Relaxed structures: La3Ni2O6

In La3Ni2O6, every La atom was replaced by Ce, Nd or Lu. Each began in the structure of La3Ni2O6, and the atoms and the lattice relaxed within its symmetry.

La3Ni2O6 (I4/mmm), relaxed in PBEsol:
{"group": "I4/mmm", "cell": {"a": 3.897, "c": 19.364}, "sites": [["La", "2a", 0, 0, 0], ["La", "4e", 0, 0, 0.1835], ["Ni", "4e", 0, 0, 0.4213], ["O", "4d", 0, 0.5, 0.25], ["O", "8g", 0, 0.5, 0.084]]}

Ce3Ni2O6 (I4/mmm), spin-polarized, relaxed in r2SCAN (doubtful):
{"group": "I4/mmm", "cell": {"a": 3.924, "c": 18.464}, "sites": [["Ce", "2a", 0, 0, 0], ["Ce", "4e", 0, 0, 0.1813], ["Ni", "4e", 0, 0, 0.4198], ["O", "4d", 0, 0.5, 0.25], ["O", "8g", 0, 0.5, 0.0856]]}

Lu3Ni2O6 (I4/mmm), unstable to distortion according to a learned potential, relaxed in r2SCAN:
{"group": "I4/mmm", "cell": {"a": 3.774, "c": 17.535}, "sites": [["Lu", "2a", 0, 0, 0], ["Lu", "4e", 0, 0, 0.1871], ["Ni", "4e", 0, 0, 0.4183], ["O", "4d", 0, 0.5, 0.25], ["O", "8g", 0, 0.5, 0.0838]]}

Lu3Ni2O6 (I4/mmm), held on the lattice of La3Ni2O6, spin-polarized, relaxed in PBEsol:
{"group": "I4/mmm", "cell": {"a": 3.897, "c": 19.363}, "sites": [["Lu", "2a", 0, 0, 0], ["Lu", "4e", 0, 0, 0.1914], ["Ni", "4e", 0, 0, 0.4153], ["O", "4d", 0, 0.5, 0.25], ["O", "8g", 0, 0.5, 0.0782]]}

Lu3Ni2O6 (I4/mmm), held on the lattice of La3Ni2O6, spin-polarized, relaxed in r2SCAN (doubtful):
{"group": "I4/mmm", "cell": {"a": 3.931, "c": 19.544}, "sites": [["Lu", "2a", 0, 0, 0], ["Lu", "4e", 0, 0, 0.1914], ["Ni", "4e", 0, 0, 0.4179], ["O", "4d", 0, 0.5, 0.25], ["O", "8g", 0, 0.5, 0.0784]]}
